Relaxed structures: InGa6P4As3

In InGa6P4As3, every P atom was replaced by N or Sb. Each began in the structure of InGa6P4As3, and the atoms and the lattice relaxed within its symmetry.

InGa6P4As3 (R3m), relaxed in PBEsol:
{"group": "R3m", "cell": {"a": 3.955, "c": 67.925}, "sites": [["As", "3a", 0, 0, 0.3226], ["As", "3a", 0, 0, 0.4622], ["As", "3a", 0, 0, 0.8952], ["Ga", "3a", 0, 0, 0.0016], ["Ga", "3a", 0, 0, 0.1412], ["Ga", "3a", 0, 0, 0.2866], ["Ga", "3a", 0, 0, 0.4262], ["Ga", "3a", 0, 0, 0.5743], ["Ga", "3a", 0, 0, 0.7139], ["In", "3a", 0, 0, 0.8567], ["P", "3a", 0, 0, 0.0363], ["P", "3a", 0, 0, 0.1757], ["P", "3a", 0, 0, 0.609], ["P", "3a", 0, 0, 0.7486]]}

InGa6N4As3 (R3m), relaxed in PBEsol:
{"group": "R3m", "cell": {"a": 3.561, "c": 62.837}, "sites": [["As", "3a", 0, 0, 0.3238], ["As", "3a", 0, 0, 0.4595], ["As", "3a", 0, 0, 0.8944], ["Ga", "3a", 0, 0, 0.0084], ["Ga", "3a", 0, 0, 0.1439], ["Ga", "3a", 0, 0, 0.2847], ["Ga", "3a", 0, 0, 0.4204], ["Ga", "3a", 0, 0, 0.5789], ["Ga", "3a", 0, 0, 0.7144], ["In", "3a", 0, 0, 0.8525], ["N", "3a", 0, 0, 0.0392], ["N", "3a", 0, 0, 0.1746], ["N", "3a", 0, 0, 0.6098], ["N", "3a", 0, 0, 0.7454]]}

InGa6Sb4As3 (R3m), relaxed in r2SCAN:
{"group": "R3m", "cell": {"a": 4.242, "c": 73.033}, "sites": [["As", "3a", 0, 0, 0.3214], ["As", "3a", 0, 0, 0.4632], ["As", "3a", 0, 0, 0.8954], ["Ga", "3a", 0, 0, 0.1397], ["Ga", "3a", 0, 0, 0.2878], ["Ga", "3a", 0, 0, 0.4295], ["Ga", "3a", 0, 0, 0.5721], ["Ga", "3a", 0, 0, 0.7139], ["Ga", "3a", 0, 0, 0.9982], ["In", "3a", 0, 0, 0.8594], ["Sb", "3a", 0, 0, 0.0346], ["Sb", "3a", 0, 0, 0.1761], ["Sb", "3a", 0, 0, 0.6085], ["Sb", "3a", 0, 0, 0.7501]]}

InGa6Sb4As3 (R3m), relaxed in PBEsol:
{"group": "R3m", "cell": {"a": 4.228, "c": 72.791}, "sites": [["As", "3a", 0, 0, 0.3216], ["As", "3a", 0, 0, 0.4632], ["As", "3a", 0, 0, 0.8955], ["Ga", "3a", 0, 0, 0.1396], ["Ga", "3a", 0, 0, 0.2878], ["Ga", "3a", 0, 0, 0.4295], ["Ga", "3a", 0, 0, 0.5721], ["Ga", "3a", 0, 0, 0.7139], ["Ga", "3a", 0, 0, 0.998], ["In", "3a", 0, 0, 0.8596], ["Sb", "3a", 0, 0, 0.0345], ["Sb", "3a", 0, 0, 0.176], ["Sb", "3a", 0, 0, 0.6085], ["Sb", "3a", 0, 0, 0.7501]]}
